Relaxed structures: RhPtGe

In RhPtGe, one Rh atom in 8 was replaced by Co, Ni or Pd. All runs used one cell of 24 atoms, in which the atoms and the lattice relaxed.

RhPtGe (F-43m), relaxed in r2SCAN+rVV10:
{"group": "F-43m", "cell": {"a": 5.734}, "sites": [["Ge", "4d", 0.25, 0.25, 0.75], ["Pt", "4b", 0, 0, 0.5], ["Rh", "4a", 0, 0, 0]]}

Co substituting for Rh in RhPtGe (F-43m), 1 in 8, relaxed in r2SCAN:
{"group": "F-43m", "cell": {"a": 11.474}, "sites": [["Co", "4a", 0, 0, 0], ["Ge", "16e", 0.1236, 0.1236, 0.1236], ["Ge", "16e", 0.1248, 0.1248, 0.6248], ["Pt", "4c", 0.25, 0.25, 0.25], ["Pt", "4d", 0.25, 0.25, 0.75], ["Pt", "24f", 0, 0, 0.2477], ["Rh", "4b", 0, 0, 0.5], ["Rh", "24g", 0.0001, 0.25, 0.25]]}

Co substituting for Rh in RhPtGe (F-43m), 1 in 8, relaxed in PBEsol:
{"group": "F-43m", "cell": {"a": 11.43}, "sites": [["Co", "4a", 0, 0, 0], ["Ge", "16e", 0.1235, 0.1235, 0.1235], ["Ge", "16e", 0.1249, 0.1249, 0.6249], ["Pt", "4c", 0.25, 0.25, 0.25], ["Pt", "4d", 0.25, 0.25, 0.75], ["Pt", "24f", 0, 0, 0.2481], ["Rh", "4b", 0, 0, 0.5], ["Rh", "24g", 0.0002, 0.25, 0.25]]}

Co substituting for Rh in RhPtGe (F-43m), 1 in 8, relaxed in r2SCAN+rVV10:
{"group": "F-43m", "cell": {"a": 11.435}, "sites": [["Co", "4a", 0, 0, 0], ["Ge", "16e", 0.1236, 0.1236, 0.1236], ["Ge", "16e", 0.1248, 0.1248, 0.6248], ["Pt", "4c", 0.25, 0.25, 0.25], ["Pt", "4d", 0.25, 0.25, 0.75], ["Pt", "24f", 0, 0, 0.2477], ["Rh", "4b", 0, 0, 0.5], ["Rh", "24g", 0.0002, 0.25, 0.25]]}

Co substituting for Rh in RhPtGe (F-43m), 1 in 8, relaxed in HSE06:
{"group": "F-43m", "cell": {"a": 11.434}, "sites": [["Co", "4a", 0, 0, 0], ["Ge", "16e", 0.1241, 0.1241, 0.1241], ["Ge", "16e", 0.1247, 0.1247, 0.6247], ["Pt", "4c", 0.25, 0.25, 0.25], ["Pt", "4d", 0.25, 0.25, 0.75], ["Pt", "24f", 0, 0, 0.2471], ["Rh", "4b", 0, 0, 0.5], ["Rh", "24g", 0, 0.25, 0.25]]}

Ni substituting for Rh in RhPtGe (F-43m), 1 in 8, relaxed in r2SCAN:
{"group": "F-43m", "cell": {"a": 11.482}, "sites": [["Ge", "16e", 0.1248, 0.1248, 0.6248], ["Ge", "16e", 0.1248, 0.1248, 0.1248], ["Ni", "4a", 0, 0, 0], ["Pt", "4c", 0.25, 0.25, 0.25], ["Pt", "4d", 0.25, 0.25, 0.75], ["Pt", "24f", 0, 0, 0.2468], ["Rh", "4b", 0, 0, 0.5], ["Rh", "24g", 0, 0.25, 0.75]]}

Ni substituting for Rh in RhPtGe (F-43m), 1 in 8, relaxed in PBEsol:
{"group": "F-43m", "cell": {"a": 11.437}, "sites": [["Ge", "16e", 0.1247, 0.1247, 0.1247], ["Ge", "16e", 0.1249, 0.1249, 0.6249], ["Ni", "4a", 0, 0, 0], ["Pt", "4c", 0.25, 0.25, 0.25], ["Pt", "4d", 0.25, 0.25, 0.75], ["Pt", "24f", 0, 0, 0.2472], ["Rh", "4b", 0, 0, 0.5], ["Rh", "24g", 0, 0.25, 0.25]]}

Ni substituting for Rh in RhPtGe (F-43m), 1 in 8, relaxed in r2SCAN+rVV10:
{"group": "F-43m", "cell": {"a": 11.443}, "sites": [["Ge", "16e", 0.1248, 0.1248, 0.1248], ["Ge", "16e", 0.1248, 0.1248, 0.6248], ["Ni", "4a", 0, 0, 0], ["Pt", "4c", 0.25, 0.25, 0.25], ["Pt", "4d", 0.25, 0.25, 0.75], ["Pt", "24f", 0, 0, 0.2469], ["Rh", "4b", 0, 0, 0.5], ["Rh", "24g", 0, 0.25, 0.75]]}

Ni substituting for Rh in RhPtGe (F-43m), 1 in 8, relaxed in HSE06:
{"group": "F-43m", "cell": {"a": 11.445}, "sites": [["Ge", "16e", 0.1248, 0.1248, 0.6248], ["Ge", "16e", 0.1251, 0.1251, 0.1251], ["Ni", "4a", 0, 0, 0], ["Pt", "4c", 0.25, 0.25, 0.25], ["Pt", "4d", 0.25, 0.25, 0.75], ["Pt", "24f", 0, 0, 0.2468], ["Rh", "4b", 0, 0, 0.5], ["Rh", "24g", 0.0001, 0.25, 0.75]]}

Pd substituting for Rh in RhPtGe (F-43m), 1 in 8, relaxed in r2SCAN:
{"group": "F-43m", "cell": {"a": 11.522}, "sites": [["Ge", "16e", 0.125, 0.125, 0.625], ["Ge", "16e", 0.1268, 0.1268, 0.1268], ["Pd", "4a", 0, 0, 0], ["Pt", "4c", 0.25, 0.25, 0.25], ["Pt", "4d", 0.25, 0.25, 0.75], ["Pt", "24f", 0, 0, 0.2491], ["Rh", "4b", 0, 0, 0.5], ["Rh", "24g", 0.0003, 0.25, 0.75]]}

Pd substituting for Rh in RhPtGe (F-43m), 1 in 8, relaxed in PBEsol:
{"group": "F-43m", "cell": {"a": 11.474}, "sites": [["Ge", "16e", 0.125, 0.125, 0.625], ["Ge", "16e", 0.1267, 0.1267, 0.1267], ["Pd", "4a", 0, 0, 0], ["Pt", "4c", 0.25, 0.25, 0.25], ["Pt", "4d", 0.25, 0.25, 0.75], ["Pt", "24f", 0, 0, 0.2491], ["Rh", "4b", 0, 0, 0.5], ["Rh", "24g", 0.0003, 0.25, 0.75]]}

Pd substituting for Rh in RhPtGe (F-43m), 1 in 8, relaxed in r2SCAN+rVV10:
{"group": "F-43m", "cell": {"a": 11.482}, "sites": [["Ge", "16e", 0.125, 0.125, 0.625], ["Ge", "16e", 0.1268, 0.1268, 0.1268], ["Pd", "4a", 0, 0, 0], ["Pt", "4c", 0.25, 0.25, 0.25], ["Pt", "4d", 0.25, 0.25, 0.75], ["Pt", "24f", 0, 0, 0.2491], ["Rh", "4b", 0, 0, 0.5], ["Rh", "24g", 0.0003, 0.25, 0.75]]}

Pd substituting for Rh in RhPtGe (F-43m), 1 in 8, relaxed in HSE06:
{"group": "F-43m", "cell": {"a": 11.485}, "sites": [["Ge", "16e", 0.125, 0.125, 0.625], ["Ge", "16e", 0.127, 0.127, 0.127], ["Pd", "4a", 0, 0, 0], ["Pt", "4c", 0.25, 0.25, 0.25], ["Pt", "4d", 0.25, 0.25, 0.75], ["Pt", "24f", 0, 0, 0.2492], ["Rh", "4b", 0, 0, 0.5], ["Rh", "24g", 0.0002, 0.25, 0.75]]}
